Relaxed structures: MoVC2

In MoVC2, every Mo atom was replaced by Ta or W. Each began in the structure of MoVC2, and the atoms and the lattice relaxed within its symmetry.

MoVC2 (P-3m1), relaxed in LDA+SOC (VASP):
{"group": "P-3m1", "cell": {"a": 2.852, "c": 5.428}, "sites": [["C", "2d", "1/3", "2/3", 0.7377], ["Mo", "1a", 0, 0, 0], ["V", "1b", 0, 0, 0.5]]}

MoVC2 (P-3m1), relaxed in revPBE (SIESTA):
{"group": "P-3m1", "cell": {"a": 2.913, "c": 5.491}, "sites": [["C", "2d", "1/3", "2/3", 0.7397], ["Mo", "1a", 0, 0, 0], ["V", "1b", 0, 0, 0.5]]}

TaVC2 (P-3m1), relaxed in LDA+SOC (VASP):
{"group": "P-3m1", "cell": {"a": 2.993, "c": 5.274}, "sites": [["C", "2d", "1/3", "2/3", 0.7319], ["Ta", "1a", 0, 0, 0], ["V", "1b", 0, 0, 0.5]]}

TaVC2 (P-3m1), relaxed in r2SCAN (our DFT code):
{"group": "P-3m1", "cell": {"a": 3.041, "c": 5.282}, "sites": [["C", "2d", "1/3", "2/3", 0.7353], ["Ta", "1a", 0, 0, 0], ["V", "1b", 0, 0, 0.5]]}

TaVC2 (P-3m1), relaxed in revPBE (SIESTA):
{"group": "P-3m1", "cell": {"a": 3.054, "c": 5.349}, "sites": [["C", "2d", "1/3", "2/3", 0.7361], ["Ta", "1a", 0, 0, 0], ["V", "1b", 0, 0, 0.5]]}

WVC2 (P-3m1), relaxed in LDA+SOC (VASP):
{"group": "P-3m1", "cell": {"a": 2.866, "c": 5.432}, "sites": [["C", "2d", "1/3", "2/3", 0.738], ["V", "1b", 0, 0, 0.5], ["W", "1a", 0, 0, 0]]}

WVC2 (P-3m1), relaxed in r2SCAN (our DFT code):
{"group": "P-3m1", "cell": {"a": 2.911, "c": 5.42}, "sites": [["C", "2d", "1/3", "2/3", 0.7396], ["V", "1b", 0, 0, 0.5], ["W", "1a", 0, 0, 0]]}

WVC2 (P-3m1), relaxed in revPBE (SIESTA):
{"group": "P-3m1", "cell": {"a": 2.925, "c": 5.492}, "sites": [["C", "2d", "1/3", "2/3", 0.741], ["V", "1b", 0, 0, 0.5], ["W", "1a", 0, 0, 0]]}

TaVC2 (P-3m1), held on the lattice of MoVC2, relaxed in PBEsol (our DFT code):
{"group": "P-3m1", "cell": {"a": 2.866, "c": 5.45}, "sites": [["C", "2d", "1/3", "2/3", 0.7292], ["Ta", "1a", 0, 0, 0], ["V", "1b", 0, 0, 0.5]]}

TaVC2 (P-3m1), held on the lattice of MoVC2, relaxed in LDA+SOC (VASP):
{"group": "P-3m1", "cell": {"a": 2.852, "c": 5.428}, "sites": [["C", "2d", "1/3", "2/3", 0.7279], ["Ta", "1a", 0, 0, 0], ["V", "1b", 0, 0, 0.5]]}

TaVC2 (P-3m1), held on the lattice of MoVC2, relaxed in r2SCAN (our DFT code):
{"group": "P-3m1", "cell": {"a": 2.905, "c": 5.417}, "sites": [["C", "2d", "1/3", "2/3", 0.7303], ["Ta", "1a", 0, 0, 0], ["V", "1b", 0, 0, 0.5]]}

TaVC2 (P-3m1), held on the lattice of MoVC2, relaxed in revPBE (SIESTA):
{"group": "P-3m1", "cell": {"a": 2.913, "c": 5.492}, "sites": [["C", "2d", "1/3", "2/3", 0.7315], ["Ta", "1a", 0, 0, 0], ["V", "1b", 0, 0, 0.5]]}
